Relaxed structures: Na3AuS2

In Na3AuS2, every S atom was replaced by Se or Te. Each began in the structure of Na3AuS2, and the atoms and the lattice relaxed within its symmetry.

Na3AuS2 (R-3c), relaxed in r2SCAN (our DFT code):
{"group": "R-3c", "cell": {"a": 7.593, "c": 16.684}, "sites": [["Au", "6b", 0, 0, 0], ["Na", "18e", 0, 0.2837, 0.25], ["S", "12c", 0, 0, 0.1384]]}

Na3AuS2 (R-3c), relaxed in r2SCAN+D4 (our DFT code):
{"group": "R-3c", "cell": {"a": 7.551, "c": 16.649}, "sites": [["Au", "6b", 0, 0, 0], ["Na", "18e", 0, 0.2837, 0.25], ["S", "12c", 0, 0, 0.1386]]}

Na3AuS2 (R-3c), relaxed in WC (SIESTA):
{"group": "R-3c", "cell": {"a": 7.644, "c": 16.634}, "sites": [["Au", "6b", 0, 0, 0], ["Na", "18e", 0, 0.2857, 0.25], ["S", "12c", 0, 0, 0.1395]]}

Na3AuSe2 (R-3c), relaxed in PBEsol (our DFT code):
{"group": "R-3c", "cell": {"a": 7.904, "c": 17.053}, "sites": [["Au", "6b", 0, 0, 0], ["Na", "18e", 0, 0.294, 0.25], ["Se", "12c", 0, 0, 0.1416]]}

Na3AuSe2 (R-3c), relaxed in WC (SIESTA):
{"group": "R-3c", "cell": {"a": 7.9, "c": 17.283}, "sites": [["Au", "6b", 0, 0, 0], ["Na", "18e", 0, 0.2952, 0.25], ["Se", "12c", 0, 0, 0.1426]]}

Na3AuTe2 (R-3c), relaxed in PBEsol (our DFT code):
{"group": "R-3c", "cell": {"a": 8.407, "c": 18.019}, "sites": [["Au", "6b", 0, 0, 0], ["Na", "18e", 0, 0.3036, 0.25], ["Te", "12c", 0, 0, 0.1434]]}

Na3AuTe2 (R-3c), relaxed in r2SCAN+D4 (our DFT code):
{"group": "R-3c", "cell": {"a": 8.352, "c": 18.304}, "sites": [["Au", "6b", 0, 0, 0], ["Na", "18e", 0, 0.2998, 0.25], ["Te", "12c", 0, 0, 0.1418]]}

Na3AuTe2 (R-3c), relaxed in WC (SIESTA):
{"group": "R-3c", "cell": {"a": 8.391, "c": 18.233}, "sites": [["Au", "6b", 0, 0, 0], ["Na", "18e", 0, 0.3043, 0.25], ["Te", "12c", 0, 0, 0.1444]]}

Na3AuSe2 (R-3c), held on the lattice of Na3AuS2, relaxed in r2SCAN (our DFT code):
{"group": "R-3c", "cell": {"a": 7.593, "c": 16.684}, "sites": [["Au", "6b", 0, 0, 0], ["Na", "18e", 0, 0.295, 0.25], ["Se", "12c", 0, 0, 0.1441]]}

Na3AuSe2 (R-3c), held on the lattice of Na3AuS2, relaxed in PBEsol (our DFT code):
{"group": "R-3c", "cell": {"a": 7.619, "c": 16.512}, "sites": [["Au", "6b", 0, 0, 0], ["Na", "18e", 0, 0.2972, 0.25], ["Se", "12c", 0, 0, 0.1451]]}

Na3AuSe2 (R-3c), held on the lattice of Na3AuS2, relaxed in WC (SIESTA):
{"group": "R-3c", "cell": {"a": 7.645, "c": 16.633}, "sites": [["Au", "6b", 0, 0, 0], ["Na", "18e", 0, 0.299, 0.25], ["Se", "12c", 0, 0, 0.1466]]}
